Relaxed structures: ZrTiSe4

Biaxial strain was applied to a sheet of ZrTiSe4 in its plane. Positive strain is tensile. Only the atoms relaxed in the strained cells.

A sheet of ZrTiSe4, relaxed in PBE:
6
Lattice="3.6749 0 0 0 6.3684 0 0 0 16.206" pbc="T T F"
Se 0 4.324 6.513
Se 1.837 0.985 6.564
Ti 0 0 8.103
Zr 1.837 3.184 8.103
Se 1.837 5.383 9.642
Se 0 2.045 9.693

A sheet of ZrTiSe4, -1.6% biaxial strain in its plane, relaxed in PBE:
6
Lattice="3.616 0 0 0 6.2665 0 0 0 16.206" pbc="T T F"
Se 1.808 0.969 6.54
Se 0 4.254 6.486
Ti 0 0 8.103
Zr 1.808 3.133 8.103
Se 0 2.012 9.72
Se 1.808 5.297 9.666

A sheet of ZrTiSe4, -0.8% biaxial strain in its plane, relaxed in PBE:
6
Lattice="3.6454 0 0 0 6.3174 0 0 0 16.206" pbc="T T F"
Se 0 4.289 6.499
Se 1.823 0.977 6.552
Ti 0 0 8.103
Zr 1.823 3.159 8.103
Se 0 2.028 9.707
Se 1.823 5.34 9.654

A sheet of ZrTiSe4, +0.8% biaxial strain in its plane, relaxed in PBE:
6
Lattice="3.7042 0 0 0 6.4193 0 0 0 16.206" pbc="T T F"
Se 0 4.358 6.527
Se 1.852 0.993 6.577
Ti 0 0 8.103
Zr 1.852 3.21 8.103
Se 1.852 5.426 9.629
Se 0 2.061 9.679

A sheet of ZrTiSe4, +1.6% biaxial strain in its plane, relaxed in PBE:
6
Lattice="3.7336 0 0 0 6.4703 0 0 0 16.206" pbc="T T F"
Se 0 4.393 6.542
Se 1.867 1.001 6.589
Ti 0 0 8.103
Zr 1.867 3.235 8.103
Se 1.867 5.469 9.617
Se 0 2.078 9.664
